Zn5Se4Te (P3m1)

Zn5Se4Te was modelled from Hg5Se4Te (P3m1) by replacing Hg by Zn.

Method
Structure relaxed by PBEsol in the program VASP. Also run on that structure: the hybrid HSE06 (VASP). Relaxed separately: the machine-learned potential SevenNet-l3i5.

Computing times, on virtual CPUs of a shared Intel Xeon server
Method | k-points | One run
PBEsol (VASP) | 6×6×1 | 6.2 min on 2 CPUs
r2SCAN (VASP) | 6×6×1 | 7.7 min on 4 CPUs
HSE06 (VASP) | 3×3×1 | 7.8 min on 16 CPUs
SevenNet-l3i5 | n/a | 1.4 s on 1 CPU
One run is the wall time to compute the 20-atom cell from scratch, at fixed geometry with those k-points, plus any analysis of its bands, orbitals and charges, which differs between methods.

Spin-orbit coupling is left out of the properties listed below, though the crystal holds Te.

Structure
The crystal is trigonal (P3m1). Its primitive cell in POSCAR format:
Zn5Se4Te
1.0
0 3.5016 2.0217
0 -3.5016 2.0217
33.2007 0 0
Se Te Zn
8 2 10
Direct
0 0 0.0746
0 0 0.2697
0 0 0.4648
0.3333 0.6667 0.1721
0.3333 0.6667 0.3672
0.3333 0.6667 0.5623
0.3333 0.6667 0.7697
0.3333 0.6667 0.9771
0 0 0.6651
0 0 0.8724
0 0 0.0008
0 0 0.1959
0 0 0.391
0 0 0.5861
0 0 0.7934
0.3333 0.6667 0.0984
0.3333 0.6667 0.2935
0.3333 0.6667 0.4885
0.3333 0.6667 0.6965
0.3333 0.6667 0.9038

Stability
At 0 K, SevenNet-l3i5 finds no imaginary vibration in a supercell of 80 atoms.

Properties
Property | Method and value
Band gap (eV) | PBEsol gives 0.40, HSE06 gives 1.50
Formation energy (eV/atom) | PBEsol gives −0.589, SevenNet-l3i5 gives −0.645
Volume per atom (Å³) | PBEsol gives 23.50, SevenNet-l3i5 gives 24.90
Bulk modulus (GPa) | SevenNet-l3i5 gives 52
Harmonic-mean electron mass (m_e) | PBEsol gives 0.087

In PBEsol the gap is direct; the valence edge is mainly Te p; the conduction edge is mainly Zn s and Se s. The force field Stillinger-Weber disagrees on the bulk modulus, giving 74 GPa.

Experiment
A sample of this composition has been made, with a cell that fits F-43m (Suthagar et al., 2012).